Relaxed structures: Ba2SiO4

In Ba2SiO4, a fraction x of the Si atoms was replaced by Ge. Every composition used one cell of 28 atoms with 4 of these sites, and the atoms and the lattice relaxed.

Ba8Si3GeO16 (Pm), relaxed in PBEsol:
{"group": "Pm", "cell": {"a": 7.478, "b": 5.783, "c": 10.265, "beta": 90.01}, "sites": [["Ba", "1a", 0.0095, 0, 0.8029], ["Ba", "1a", 0.3462, 0, 0.0785], ["Ba", "1a", 0.5067, 0, 0.6933], ["Ba", "1a", 0.8397, 0, 0.4224], ["Ba", "1b", 0.1608, 0.5, 0.5831], ["Ba", "1b", 0.4896, 0.5, 0.3078], ["Ba", "1b", 0.6575, 0.5, 0.9159], ["Ba", "1b", 0.9951, 0.5, 0.1966], ["Ge", "1a", 0.778, 0, 0.0784], ["O", "1a", 0.0119, 0, 0.0824], ["O", "1a", 0.1926, 0, 0.5732], ["O", "1a", 0.4908, 0, 0.4179], ["O", "1a", 0.6873, 0, 0.9178], ["O", "1b", 0.0053, 0.5, 0.9185], ["O", "1b", 0.3066, 0.5, 0.0711], ["O", "1b", 0.5083, 0.5, 0.5846], ["O", "1b", 0.8052, 0.5, 0.4279], ["O", "2c", 0.1908, 0.234, 0.3533], ["O", "2c", 0.3044, 0.2674, 0.8492], ["O", "2c", 0.6893, 0.2493, 0.1519], ["O", "2c", 0.808, 0.2663, 0.6486], ["Si", "1a", 0.2718, 0, 0.422], ["Si", "1b", 0.2245, 0.5, 0.921], ["Si", "1b", 0.7272, 0.5, 0.5789]]}

Ba8Si3GeO16 (Pm), relaxed in r2SCAN:
{"group": "Pm", "cell": {"a": 7.542, "b": 5.834, "c": 10.323, "beta": 90.0}, "sites": [["Ba", "1a", 0.0095, 0, 0.8029], ["Ba", "1a", 0.3443, 0, 0.0809], ["Ba", "1a", 0.5066, 0, 0.6934], ["Ba", "1a", 0.8384, 0, 0.4206], ["Ba", "1b", 0.162, 0.5, 0.5847], ["Ba", "1b", 0.4898, 0.5, 0.3078], ["Ba", "1b", 0.6588, 0.5, 0.9141], ["Ba", "1b", 0.9951, 0.5, 0.1965], ["Ge", "1a", 0.7769, 0, 0.0789], ["O", "1a", 0.008, 0, 0.0824], ["O", "1a", 0.1931, 0, 0.571], ["O", "1a", 0.4873, 0, 0.4176], ["O", "1a", 0.6879, 0, 0.9199], ["O", "1b", 0.0089, 0.5, 0.9181], ["O", "1b", 0.306, 0.5, 0.069], ["O", "1b", 0.5118, 0.5, 0.5848], ["O", "1b", 0.8049, 0.5, 0.43], ["O", "2c", 0.192, 0.2307, 0.3525], ["O", "2c", 0.3035, 0.2705, 0.8488], ["O", "2c", 0.6907, 0.2458, 0.1527], ["O", "2c", 0.807, 0.2695, 0.6491], ["Si", "1a", 0.2712, 0, 0.4214], ["Si", "1b", 0.2253, 0.5, 0.9204], ["Si", "1b", 0.7279, 0.5, 0.5794]]}

Ba8Si3GeO16 (Pm), relaxed in r2SCAN+rVV10:
{"group": "Pm", "cell": {"a": 7.519, "b": 5.797, "c": 10.248, "beta": 90.01}, "sites": [["Ba", "1a", 0.1607, 0, 0.4134], ["Ba", "1a", 0.488, 0, 0.6916], ["Ba", "1a", 0.6578, 0, 0.0878], ["Ba", "1a", 0.9935, 0, 0.8041], ["Ba", "1b", 0.011, 0.5, 0.1963], ["Ba", "1b", 0.3456, 0.5, 0.9169], ["Ba", "1b", 0.508, 0.5, 0.3074], ["Ba", "1b", 0.8393, 0.5, 0.5816], ["Ge", "1b", 0.7764, 0.5, 0.9211], ["O", "1a", 0.0094, 0, 0.0836], ["O", "1a", 0.3061, 0, 0.9297], ["O", "1a", 0.5121, 0, 0.4135], ["O", "1a", 0.8047, 0, 0.5713], ["O", "1b", 0.008, 0.5, 0.9156], ["O", "1b", 0.1931, 0.5, 0.4279], ["O", "1b", 0.4869, 0.5, 0.5844], ["O", "1b", 0.6881, 0.5, 0.0812], ["O", "2c", 0.1899, 0.2683, 0.6477], ["O", "2c", 0.3056, 0.2305, 0.1512], ["O", "2c", 0.6888, 0.2534, 0.8472], ["O", "2c", 0.8088, 0.2314, 0.3508], ["Si", "1a", 0.2264, 0, 0.0795], ["Si", "1a", 0.7288, 0, 0.4206], ["Si", "1b", 0.2701, 0.5, 0.5787]]}

Ba4SiGeO8 (Pmn21), relaxed in PBEsol:
{"group": "Pmn2_1", "cell": {"a": 5.815, "b": 7.498, "c": 10.334}, "sites": [["Ba", "2a", 0, 0.0925, 0.0785], ["Ba", "2a", 0, 0.2612, 0.6953], ["Ba", "2a", 0, 0.5948, 0.4213], ["Ba", "2a", 0, 0.7532, 0.8042], ["Ge", "2a", 0, 0.0276, 0.4218], ["O", "2a", 0, 0.2611, 0.4165], ["O", "2a", 0, 0.4428, 0.9285], ["O", "2a", 0, 0.7438, 0.0797], ["O", "2a", 0, 0.9384, 0.5816], ["O", "4b", 0.2324, 0.4449, 0.148], ["O", "4b", 0.2489, 0.939, 0.3494], ["Si", "2a", 0, 0.5249, 0.0779]]}

Ba4SiGeO8 (Pmn21), relaxed in r2SCAN:
{"group": "Pmn2_1", "cell": {"a": 5.867, "b": 7.562, "c": 10.388}, "sites": [["Ba", "2a", 0, 0.0913, 0.0804], ["Ba", "2a", 0, 0.2611, 0.6952], ["Ba", "2a", 0, 0.5929, 0.4188], ["Ba", "2a", 0, 0.7532, 0.8043], ["Ge", "2a", 0, 0.0265, 0.4213], ["O", "2a", 0, 0.2571, 0.4164], ["O", "2a", 0, 0.4434, 0.9307], ["O", "2a", 0, 0.7402, 0.0802], ["O", "2a", 0, 0.9388, 0.5794], ["O", "4b", 0.2291, 0.4459, 0.1487], ["O", "4b", 0.2455, 0.9403, 0.3486], ["Si", "2a", 0, 0.5242, 0.0786]]}

Ba4SiGeO8 (Pmn21), relaxed in r2SCAN+rVV10:
{"group": "Pmn2_1", "cell": {"a": 5.828, "b": 7.538, "c": 10.309}, "sites": [["Ba", "2a", 0, 0.0921, 0.0828], ["Ba", "2a", 0, 0.2628, 0.6944], ["Ba", "2a", 0, 0.5944, 0.4166], ["Ba", "2a", 0, 0.7547, 0.8051], ["Ge", "2a", 0, 0.0261, 0.4213], ["O", "2a", 0, 0.2572, 0.4145], ["O", "2a", 0, 0.4432, 0.9295], ["O", "2a", 0, 0.7396, 0.0822], ["O", "2a", 0, 0.939, 0.5806], ["O", "4b", 0.2302, 0.4437, 0.1489], ["O", "4b", 0.2463, 0.9386, 0.3484], ["Si", "2a", 0, 0.523, 0.0787]]}

Ba8SiGe3O16 (Pm), relaxed in PBEsol:
{"group": "Pm", "cell": {"a": 7.519, "b": 5.848, "c": 10.403, "beta": 90.09}, "sites": [["Ba", "1a", 0.0041, 0, 0.8012], ["Ba", "1a", 0.3485, 0, 0.0737], ["Ba", "1a", 0.5088, 0, 0.6947], ["Ba", "1a", 0.8439, 0, 0.4269], ["Ba", "1b", 0.1592, 0.5, 0.5787], ["Ba", "1b", 0.4954, 0.5, 0.3057], ["Ba", "1b", 0.6532, 0.5, 0.9198], ["Ba", "1b", 0.9925, 0.5, 0.1977], ["Ge", "1a", 0.2767, 0, 0.4223], ["Ge", "1a", 0.7804, 0, 0.0774], ["Ge", "1b", 0.2197, 0.5, 0.922], ["O", "1a", 0.0138, 0, 0.0777], ["O", "1a", 0.1874, 0, 0.5813], ["O", "1a", 0.5099, 0, 0.4181], ["O", "1a", 0.6865, 0, 0.9193], ["O", "1b", 0.3121, 0.5, 0.0799], ["O", "1b", 0.5066, 0.5, 0.5803], ["O", "1b", 0.8061, 0.5, 0.4297], ["O", "1b", 0.9863, 0.5, 0.9197], ["O", "2c", 0.1881, 0.2489, 0.3521], ["O", "2c", 0.3071, 0.2534, 0.8477], ["O", "2c", 0.6924, 0.2471, 0.1504], ["O", "2c", 0.8045, 0.2683, 0.6477], ["Si", "1b", 0.7249, 0.5, 0.5781]]}

Ba8SiGe3O16 (Pm), relaxed in r2SCAN:
{"group": "Pm", "cell": {"a": 7.582, "b": 5.895, "c": 10.46, "beta": 90.06}, "sites": [["Ba", "1a", 0.0048, 0, 0.8013], ["Ba", "1a", 0.3464, 0, 0.0766], ["Ba", "1a", 0.5095, 0, 0.6947], ["Ba", "1a", 0.8425, 0, 0.4245], ["Ba", "1b", 0.1601, 0.5, 0.5806], ["Ba", "1b", 0.4948, 0.5, 0.3058], ["Ba", "1b", 0.6545, 0.5, 0.9178], ["Ba", "1b", 0.9918, 0.5, 0.1977], ["Ge", "1a", 0.2759, 0, 0.4221], ["Ge", "1a", 0.7788, 0, 0.0776], ["Ge", "1b", 0.2206, 0.5, 0.9218], ["O", "1a", 0.0094, 0, 0.0793], ["O", "1a", 0.189, 0, 0.5798], ["O", "1a", 0.506, 0, 0.4174], ["O", "1a", 0.6883, 0, 0.9207], ["O", "1b", 0.3104, 0.5, 0.0784], ["O", "1b", 0.5106, 0.5, 0.5814], ["O", "1b", 0.8048, 0.5, 0.431], ["O", "1b", 0.9902, 0.5, 0.919], ["O", "2c", 0.1889, 0.2455, 0.3518], ["O", "2c", 0.3065, 0.2565, 0.8478], ["O", "2c", 0.6923, 0.2439, 0.1503], ["O", "2c", 0.8049, 0.2713, 0.6472], ["Si", "1b", 0.7261, 0.5, 0.5783]]}

Ba8SiGe3O16 (Pm), relaxed in r2SCAN+rVV10:
{"group": "Pm", "cell": {"a": 7.558, "b": 5.858, "c": 10.373, "beta": 90.04}, "sites": [["Ba", "1a", 0.0056, 0, 0.8023], ["Ba", "1a", 0.3473, 0, 0.0794], ["Ba", "1a", 0.5106, 0, 0.6937], ["Ba", "1a", 0.8439, 0, 0.4219], ["Ba", "1b", 0.1591, 0.5, 0.5829], ["Ba", "1b", 0.4937, 0.5, 0.3068], ["Ba", "1b", 0.6529, 0.5, 0.9155], ["Ba", "1b", 0.9906, 0.5, 0.1967], ["Ge", "1a", 0.2755, 0, 0.4215], ["Ge", "1a", 0.7782, 0, 0.0781], ["Ge", "1b", 0.221, 0.5, 0.9214], ["O", "1a", 0.0093, 0, 0.0807], ["O", "1a", 0.1883, 0, 0.5802], ["O", "1a", 0.5063, 0, 0.4158], ["O", "1a", 0.6872, 0, 0.9203], ["O", "1b", 0.3113, 0.5, 0.0789], ["O", "1b", 0.5108, 0.5, 0.5829], ["O", "1b", 0.8059, 0.5, 0.4304], ["O", "1b", 0.99, 0.5, 0.9177], ["O", "2c", 0.1879, 0.2464, 0.3506], ["O", "2c", 0.3076, 0.2557, 0.8468], ["O", "2c", 0.691, 0.2447, 0.1513], ["O", "2c", 0.8063, 0.2704, 0.6482], ["Si", "1b", 0.727, 0.5, 0.5787]]}

Ba2GeO4 (Pnma), relaxed in HSE06:
{"group": "Pnma", "cell": {"a": 7.577, "b": 5.952, "c": 10.582}, "sites": [["Ba", "4c", 0.003, 0.25, 0.8014], ["Ba", "4c", 0.1567, 0.75, 0.5716], ["Ge", "4c", 0.2196, 0.75, 0.9222], ["O", "4c", 0.0105, 0.25, 0.0757], ["O", "4c", 0.1876, 0.25, 0.5763], ["O", "8d", 0.1964, 0.0073, 0.35]]}

Ba2GeO4 (Pnma), relaxed in r2SCAN:
{"group": "Pnma", "cell": {"a": 7.601, "b": 5.933, "c": 10.522}, "sites": [["Ba", "4c", 0.0056, 0.25, 0.8029], ["Ba", "4c", 0.1552, 0.75, 0.5766], ["Ge", "4c", 0.2212, 0.75, 0.922], ["O", "4c", 0.0089, 0.25, 0.0791], ["O", "4c", 0.1879, 0.25, 0.5776], ["O", "8d", 0.1934, 0.0067, 0.3496]]}

Ba2GeO4 (Pnma), relaxed in r2SCAN+rVV10:
{"group": "Pnma", "cell": {"a": 7.577, "b": 5.891, "c": 10.436}, "sites": [["Ba", "4c", 0.0072, 0.25, 0.8039], ["Ba", "4c", 0.1538, 0.75, 0.5793], ["Ge", "4c", 0.2218, 0.75, 0.922], ["O", "4c", 0.0089, 0.25, 0.0812], ["O", "4c", 0.1879, 0.25, 0.5788], ["O", "8d", 0.1914, 0.0058, 0.3494]]}
